Relaxed structures: TiVPt6

In TiVPt6, a fraction x of the V atoms was replaced by Nb. Every composition used one cell of 16 atoms with 2 of these sites, and the atoms and the lattice relaxed.

TiVPt6 (P4/mmm), spin-polarized, relaxed in r2SCAN (VASP):
{"group": "P4/mmm", "cell": {"a": 3.916, "c": 7.83}, "sites": [["Pt", "1c", 0.5, 0.5, 0], ["Pt", "1d", 0.5, 0.5, 0.5], ["Pt", "4i", 0, 0.5, 0.249], ["Ti", "1a", 0, 0, 0], ["V", "1b", 0, 0, 0.5]]}

TiVPt6 (P4/mmm), spin-polarized, relaxed in PBEsol (Quantum ESPRESSO):
{"group": "P4/mmm", "cell": {"a": 3.878, "c": 7.778}, "sites": [["Pt", "1c", 0.5, 0.5, 0], ["Pt", "1d", 0.5, 0.5, 0.5], ["Pt", "4i", 0, 0.5, 0.2507], ["Ti", "1a", 0, 0, 0], ["V", "1b", 0, 0, 0.5]]}

TiVPt6 (P4/mmm), spin-polarized, relaxed in mBEEF (VASP):
{"group": "P4/mmm", "cell": {"a": 3.866, "c": 7.725}, "sites": [["Pt", "1c", 0.5, 0.5, 0], ["Pt", "1d", 0.5, 0.5, 0.5], ["Pt", "4i", 0, 0.5, 0.2489], ["Ti", "1a", 0, 0, 0], ["V", "1b", 0, 0, 0.5]]}

Ti2NbVPt12 (I4/mmm), spin-polarized, relaxed in PBEsol (Quantum ESPRESSO):
{"group": "I4/mmm", "cell": {"a": 5.518, "c": 15.629}, "sites": [["Nb", "2a", 0, 0, 0], ["Pt", "4c", 0, 0.5, 0], ["Pt", "4d", 0, 0.5, 0.25], ["Pt", "16m", 0.2498, 0.2498, 0.3745], ["Ti", "4e", 0, 0, 0.2469], ["V", "2b", 0, 0, 0.5]]}

TiNbPt6 (P4/mmm), relaxed in r2SCAN (VASP):
{"group": "P4/mmm", "cell": {"a": 3.948, "c": 7.912}, "sites": [["Nb", "1b", 0, 0, 0.5], ["Pt", "1c", 0.5, 0.5, 0], ["Pt", "1d", 0.5, 0.5, 0.5], ["Pt", "4i", 0, 0.5, 0.2484], ["Ti", "1a", 0, 0, 0]]}

TiNbPt6 (P4/mmm), relaxed in mBEEF (VASP):
{"group": "P4/mmm", "cell": {"a": 3.898, "c": 7.811}, "sites": [["Nb", "1b", 0, 0, 0.5], ["Pt", "1c", 0.5, 0.5, 0], ["Pt", "1d", 0.5, 0.5, 0.5], ["Pt", "4i", 0, 0.5, 0.2484], ["Ti", "1a", 0, 0, 0]]}
